Relaxed structures: Cu2InAlO4

Biaxial strain was applied to Cu2InAlO4 in the (010) plane. Positive strain is tensile. Indices refer to the conventional cell of the ordered crystal (C2/m). On the hexagonal axes of the simpler crystal in which Al and In aren't told apart, (010) is of the type {11-20}. The atoms and the rest of the lattice relaxed, so that the only stress is the imposed one.

Cu2InAlO4 (C2/m), -1% biaxial strain in the (010) plane, relaxed in PBEsol (VASP):
{"group": "C2/m", "cell": {"a": 11.402, "b": 3.081, "c": 5.371, "beta": 98.26}, "sites": [["Al", "2b", 0, 0.5, 0], ["Cu", "4i", 0.2483, 0, 0.2131], ["In", "2c", 0, 0, 0.5], ["O", "4i", 0.0869, 0, 0.1671], ["O", "4i", 0.0896, 0.5, 0.7302]]}

Cu2InAlO4 (C2/m), -0.5% biaxial strain in the (010) plane, relaxed in PBEsol (VASP):
{"group": "C2/m", "cell": {"a": 11.46, "b": 3.067, "c": 5.398, "beta": 98.26}, "sites": [["Al", "2b", 0, 0.5, 0], ["Cu", "4i", 0.2481, 0, 0.2122], ["In", "2c", 0, 0, 0.5], ["O", "4i", 0.0869, 0, 0.1675], ["O", "4i", 0.09, 0.5, 0.7308]]}

Cu2InAlO4 (C2/m), +0.5% biaxial strain in the (010) plane, relaxed in PBEsol (VASP):
{"group": "C2/m", "cell": {"a": 11.575, "b": 3.04, "c": 5.452, "beta": 98.26}, "sites": [["Al", "2b", 0, 0.5, 0], ["Cu", "4i", 0.2478, 0, 0.2105], ["In", "2c", 0, 0, 0.5], ["O", "4i", 0.0868, 0, 0.1681], ["O", "4i", 0.0906, 0.5, 0.7318]]}

Cu2InAlO4 (C2/m), +1% biaxial strain in the (010) plane, relaxed in PBEsol (VASP):
{"group": "C2/m", "cell": {"a": 11.633, "b": 3.028, "c": 5.48, "beta": 98.26}, "sites": [["Al", "2b", 0, 0.5, 0], ["Cu", "4i", 0.2477, 0, 0.2095], ["In", "2c", 0, 0, 0.5], ["O", "4i", 0.0868, 0, 0.1683], ["O", "4i", 0.0909, 0.5, 0.7322]]}

Cu2InAlO4 (C2/m), +1% biaxial strain in the (010) plane, other dimensions held, relaxed in PBEsol (VASP):
{"group": "C2/m", "cell": {"a": 11.633, "b": 3.053, "c": 5.48, "beta": 98.26}, "sites": [["Al", "2b", 0, 0.5, 0], ["Cu", "4i", 0.2479, 0, 0.2091], ["In", "2c", 0, 0, 0.5], ["O", "4i", 0.0868, 0, 0.168], ["O", "4i", 0.0904, 0.5, 0.7316]]}
